Relaxed structures: Pt2B

Hydrostatic pressure was applied to Pt2B. The atoms and the lattice relaxed at each pressure.

Pt2B (Pnnm), at 4 GPa, relaxed in r2SCAN (VASP):
{"group": "Pnnm", "cell": {"a": 4.235, "b": 5.601, "c": 3.269}, "sites": [["B", "2a", 0, 0, 0], ["Pt", "4g", 0.2479, 0.8358, 0.5]]}

Pt2B (Pnnm), at 4 GPa, relaxed in PBEsol (VASP):
{"group": "Pnnm", "cell": {"a": 4.213, "b": 5.559, "c": 3.25}, "sites": [["B", "2a", 0, 0, 0], ["Pt", "4g", 0.2496, 0.3361, 0]]}

Pt2B (Pnnm), at 8 GPa, relaxed in r2SCAN (VASP):
{"group": "Pnnm", "cell": {"a": 4.216, "b": 5.572, "c": 3.252}, "sites": [["B", "2a", 0, 0, 0], ["Pt", "4g", 0.2492, 0.8359, 0.5]]}

Pt2B (Pnnm), at 8 GPa, relaxed in PBEsol (VASP):
{"group": "Pnnm", "cell": {"a": 4.195, "b": 5.534, "c": 3.233}, "sites": [["B", "2a", 0, 0, 0], ["Pt", "4g", 0.2487, 0.3362, 0]]}

Pt2B (Pnnm), at 16 GPa, relaxed in r2SCAN (VASP) (doubtful):
{"group": "Pnnm", "cell": {"a": 4.184, "b": 5.522, "c": 3.221}, "sites": [["B", "2a", 0, 0, 0], ["Pt", "4g", 0.2488, 0.3362, 0]]}

Pt2B (Pnnm), at 16 GPa, relaxed in PBEsol (VASP):
{"group": "Pnnm", "cell": {"a": 4.164, "b": 5.489, "c": 3.201}, "sites": [["B", "2a", 0, 0, 0], ["Pt", "4g", 0.2468, 0.3364, 0]]}
